Relaxed structures: Zr2AlN

The amount of Hf in Zr2AlN was varied, by putting it in place of one Zr atom in cells of 32 and 8 atoms. In each cell the atoms and the lattice relaxed.

Hf substituting for Zr in Zr2AlN (P63/mmc), 6.25% Hf, relaxed in PBEsol (VASP):
{"group": "P3m1", "cell": {"a": 6.437, "c": 14.307}, "sites": [["Al", "1a", 0, 0, 0.2499], ["Al", "1b", "1/3", "2/3", 0.7499], ["Al", "3d", 0.0018, 0.5009, 0.2501], ["Al", "3d", 0.3284, 0.1642, 0.7494], ["Hf", "1a", 0, 0, 0.5869], ["N", "1c", "2/3", "1/3", 0.5003], ["N", "1c", "2/3", "1/3", 0.9997], ["N", "3d", 0.1646, 0.3292, 0.5013], ["N", "3d", 0.1668, 0.3336, 0.9998], ["Zr", "1a", 0, 0, 0.9118], ["Zr", "1b", "1/3", "2/3", 0.088], ["Zr", "1b", "1/3", "2/3", 0.4129], ["Zr", "3d", 0.3335, 0.1668, 0.0884], ["Zr", "3d", 0.3338, 0.1669, 0.4115], ["Zr", "3d", 0.5, 0, 0.9109], ["Zr", "3d", 0.5002, 0.0003, 0.5889]]}

Hf substituting for Zr in Zr2AlN (P63/mmc), 25% Hf, relaxed in PBEsol (VASP):
8
Lattice="3.2071 0 0 -1.6035 2.7774 0 0 0 14.2969" pbc="T T T"
Zr 0 1.852 1.255
Al 1.604 0.926 3.58
Zr 0 1.852 5.9
N 0 0 7.202
Hf 1.604 0.926 8.408
Al 0 1.852 10.696
Zr 1.604 0.926 13.011
N 0 0 14.285
